Relaxed structures: Na4SnO4

A uniaxial stress strained Na4SnO4 along [001]. Positive strain is tensile. The atoms and the rest of the lattice relaxed, so that the only stress is the imposed one.

Na4SnO4 (P-1), -1.5% uniaxial strain along [001], relaxed in PBEsol:
{"group": "P-1", "cell": {"a": 5.896, "b": 5.908, "c": 8.714, "alpha": 82.39, "beta": 71.61, "gamma": 68.45}, "sites": [["Na", "2i", 0.019, 0.2646, 0.4348], ["Na", "2i", 0.1089, 0.722, 0.1956], ["Na", "2i", 0.2546, 0.2433, 0.0092], ["Na", "2i", 0.4385, 0.2468, 0.5972], ["O", "2i", 0.1266, 0.5178, 0.8044], ["O", "2i", 0.2025, 0.9859, 0.6193], ["O", "2i", 0.3207, 0.4779, 0.3711], ["O", "2i", 0.3497, 0.8418, 0.9608], ["Sn", "2i", 0.3419, 0.7207, 0.7657]]}

Na4SnO4 (P-1), -3% uniaxial strain along [001], relaxed in PBEsol:
{"group": "P-1", "cell": {"a": 5.921, "b": 5.929, "c": 8.582, "alpha": 82.54, "beta": 72.13, "gamma": 68.32}, "sites": [["Na", "2i", 0.0182, 0.2651, 0.4347], ["Na", "2i", 0.1045, 0.7233, 0.196], ["Na", "2i", 0.2543, 0.243, 0.0114], ["Na", "2i", 0.4395, 0.2446, 0.5987], ["O", "2i", 0.1291, 0.5184, 0.8042], ["O", "2i", 0.2044, 0.9853, 0.6182], ["O", "2i", 0.32, 0.4763, 0.3704], ["O", "2i", 0.3483, 0.8429, 0.9646], ["Sn", "2i", 0.3434, 0.7196, 0.7665]]}

Na4SnO4 (P-1), -4.5% uniaxial strain along [001], relaxed in PBEsol:
{"group": "P-1", "cell": {"a": 5.949, "b": 5.95, "c": 8.449, "alpha": 82.77, "beta": 72.71, "gamma": 68.18}, "sites": [["Na", "2i", 0.0172, 0.2654, 0.4348], ["Na", "2i", 0.1, 0.7245, 0.1963], ["Na", "2i", 0.2538, 0.2428, 0.0138], ["Na", "2i", 0.4405, 0.2422, 0.6003], ["O", "2i", 0.132, 0.5189, 0.8043], ["O", "2i", 0.2064, 0.9846, 0.6173], ["O", "2i", 0.319, 0.4741, 0.3695], ["O", "2i", 0.3468, 0.8439, 0.9689], ["Sn", "2i", 0.345, 0.7186, 0.7674]]}

Na4SnO4 (P-1), -4.5% uniaxial strain along [001], other dimensions held, relaxed in PBEsol:
{"group": "P-1", "cell": {"a": 5.847, "b": 5.882, "c": 8.449, "alpha": 82.65, "beta": 71.92, "gamma": 68.68}, "sites": [["Na", "2i", 0.0214, 0.2649, 0.4331], ["Na", "2i", 0.1042, 0.7242, 0.1976], ["Na", "2i", 0.2534, 0.244, 0.0116], ["Na", "2i", 0.4425, 0.2433, 0.6013], ["O", "2i", 0.1258, 0.5175, 0.8048], ["O", "2i", 0.2041, 0.9859, 0.6166], ["O", "2i", 0.3191, 0.4786, 0.3722], ["O", "2i", 0.348, 0.8452, 0.9667], ["Sn", "2i", 0.3427, 0.7201, 0.7665]]}
